Relaxed structures: KLiTe

In KLiTe, every Te atom was replaced by S or Se. Each began in the structure of KLiTe, and the atoms and the lattice relaxed within its symmetry.

KLiTe (P4/nmm), relaxed in PBEsol (VASP):
{"group": "P4/nmm", "origin": 2, "cell": {"a": 4.779, "c": 7.651}, "sites": [["K", "2c", 0.25, 0.25, 0.3353], ["Li", "2a", 0.25, 0.75, 0], ["Te", "2c", 0.25, 0.25, 0.8007]]}

KLiTe (P4/nmm), relaxed in WC (ABINIT):
{"group": "P4/nmm", "origin": 2, "cell": {"a": 4.787, "c": 7.687}, "sites": [["K", "2c", 0.25, 0.25, 0.3358], ["Li", "2a", 0.25, 0.75, 0], ["Te", "2c", 0.25, 0.25, 0.8007]]}

KLiTe (P4/nmm), relaxed in r2SCAN (GPAW):
{"group": "P4/nmm", "origin": 2, "cell": {"a": 4.832, "c": 7.704}, "sites": [["K", "2c", 0.25, 0.25, 0.3352], ["Li", "2a", 0.25, 0.75, 0], ["Te", "2c", 0.25, 0.25, 0.7997]]}

KLiS (P4/nmm), relaxed in PBEsol (VASP):
{"group": "P4/nmm", "origin": 2, "cell": {"a": 4.272, "c": 6.911}, "sites": [["K", "2c", 0.25, 0.25, 0.3403], ["Li", "2a", 0.25, 0.75, 0], ["S", "2c", 0.25, 0.25, 0.8114]]}

KLiS (P4/nmm), relaxed in WC (ABINIT):
{"group": "P4/nmm", "origin": 2, "cell": {"a": 4.281, "c": 6.934}, "sites": [["K", "2c", 0.25, 0.25, 0.3402], ["Li", "2a", 0.25, 0.75, 0], ["S", "2c", 0.25, 0.25, 0.8115]]}

KLiS (P4/nmm), relaxed in r2SCAN (GPAW):
{"group": "P4/nmm", "origin": 2, "cell": {"a": 4.31, "c": 6.948}, "sites": [["K", "2c", 0.25, 0.25, 0.3408], ["Li", "2a", 0.25, 0.75, 0], ["S", "2c", 0.25, 0.25, 0.8107]]}

KLiSe (P4/nmm), relaxed in WC (ABINIT):
{"group": "P4/nmm", "origin": 2, "cell": {"a": 4.467, "c": 7.218}, "sites": [["K", "2c", 0.25, 0.25, 0.3389], ["Li", "2a", 0.25, 0.75, 0], ["Se", "2c", 0.25, 0.25, 0.807]]}

KLiSe (P4/nmm), held on the lattice of KLiTe, relaxed in PBEsol (VASP):
{"group": "P4/nmm", "origin": 2, "cell": {"a": 4.779, "c": 7.65}, "sites": [["K", "2c", 0.25, 0.25, 0.3173], ["Li", "2a", 0.25, 0.75, 0], ["Se", "2c", 0.25, 0.25, 0.8218]]}

KLiSe (P4/nmm), held on the lattice of KLiTe, relaxed in WC (ABINIT):
{"group": "P4/nmm", "origin": 2, "cell": {"a": 4.787, "c": 7.686}, "sites": [["K", "2c", 0.25, 0.25, 0.3156], ["Li", "2a", 0.25, 0.75, 0], ["Se", "2c", 0.25, 0.25, 0.8229]]}

KLiSe (P4/nmm), held on the lattice of KLiTe, relaxed in r2SCAN (GPAW):
{"group": "P4/nmm", "origin": 2, "cell": {"a": 4.832, "c": 7.704}, "sites": [["K", "2c", 0.25, 0.25, 0.3192], ["Li", "2a", 0.25, 0.75, 0], ["Se", "2c", 0.25, 0.25, 0.8202]]}
